Relaxed structures: Ga2AlN3

In Ga2AlN3, every N atom was replaced by P or As. Each began in the structure of Ga2AlN3, and the atoms and the lattice relaxed within its symmetry.

Ga2AlP3 (P3m1), relaxed in PBE (VASP):
{"group": "P3m1", "cell": {"a": 3.883, "c": 19.173}, "sites": [["Al", "1a", 0, 0, 0.1664], ["Al", "1c", "2/3", "1/3", 0.0001], ["Ga", "1a", 0, 0, 0.5001], ["Ga", "1a", 0, 0, 0.8337], ["Ga", "1c", "2/3", "1/3", 0.3334], ["Ga", "1c", "2/3", "1/3", 0.6669], ["P", "1a", 0, 0, 0.2911], ["P", "1a", 0, 0, 0.6249], ["P", "1a", 0, 0, 0.9586], ["P", "1c", "2/3", "1/3", 0.1248], ["P", "1c", "2/3", "1/3", 0.4582], ["P", "1c", "2/3", "1/3", 0.7917]]}

Ga2AlAs3 (P3m1), relaxed in PBE (VASP):
{"group": "P3m1", "cell": {"a": 4.051, "c": 20.006}, "sites": [["Al", "1a", 0, 0, 0.1662], ["Al", "1c", "2/3", "1/3", 0.0002], ["As", "1a", 0, 0, 0.2908], ["As", "1a", 0, 0, 0.6249], ["As", "1a", 0, 0, 0.959], ["As", "1c", "2/3", "1/3", 0.1247], ["As", "1c", "2/3", "1/3", 0.458], ["As", "1c", "2/3", "1/3", 0.7919], ["Ga", "1a", 0, 0, 0.5], ["Ga", "1a", 0, 0, 0.8341], ["Ga", "1c", "2/3", "1/3", 0.3332], ["Ga", "1c", "2/3", "1/3", 0.667]]}
